Crystal record: Pb2HgSeS2 (C2/c)

This crystal was modelled from Pb2SnS3 (Imm2) by replacing 33.3% of the S by Se in an ordered pattern, then replacing Sn by Hg.

PBEsol: plane-wave DFT (our DFT code), gave the structure
HSE06: hybrid DFT (our DFT code), relaxed for itself
MACE-MPA-0: machine-learned potential, relaxed for itself

Computing times, on virtual CPUs of a shared AMD EPYC server
Method | k-points | One run
PBEsol (our DFT code) | 5×5×5 | 88 s on 1 CPU
r2SCAN (our DFT code) | 5×5×5 | 1.8 min on 1 CPU
CAM-B3LYP (VASP) | 3×3×3 | not given
HSE06 (our DFT code) | 5×5×5 | 85 s on 8 CPUs
MACE-MPA-0 | n/a | under 1 s on 1 CPU
One run is the wall time to compute the 12-atom cell from scratch, at fixed geometry with those k-points, plus any analysis of its bands, orbitals and charges, which differs between methods.

Spin-orbit coupling is left out of the properties listed below, though the crystal holds Hg and Pb. The formation energy's elemental references include the S8 molecule.

The crystal is monoclinic (C2/c). Its primitive cell in extended XYZ format, in Å:
12
Lattice="4.0157 0 5.9911 -4.0326 0 6.006 2.0163 -6.2774 -3.003" pbc="T T T"
S -0.032 -0.124 2.999
S 1.976 -6.153 5.995
S -0.032 -4.122 2.999
S 1.976 -2.155 5.995
Se 3.992 -4.586 2.992
Se -2.048 -1.691 6.002
Hg -0.036 0 5.999
Hg 3.988 0 5.991
Pb 1.95 -2.042 3.108
Pb 2.002 -2.042 8.882
Pb -0.058 -4.235 0.112
Pb -0.006 -4.235 5.886

At 0 K, PBEsol finds it unstable, with imaginary vibration at the zone centre (down to 27i cm⁻¹).

Property | Method and value
Band gap (eV) | PBEsol gives 0.06, HSE06 gives 1.34
Formation energy (eV/atom) | PBEsol gives −0.385, HSE06 gives −0.421, MACE-MPA-0 gives −0.377
Volume per atom (Å³) | PBEsol gives 25.26, HSE06 gives 27.05, MACE-MPA-0 gives 27.98
Bulk modulus (GPa) | MACE-MPA-0 gives 24
Harmonic-mean hole mass (m_e) | HSE06 gives 0.39

CAM-B3LYP typically makes a semiconductor's gap 2.5 eV too wide. The hybrid CAM-B3LYP in the program VASP disagrees on the band gap, giving 2.82 eV.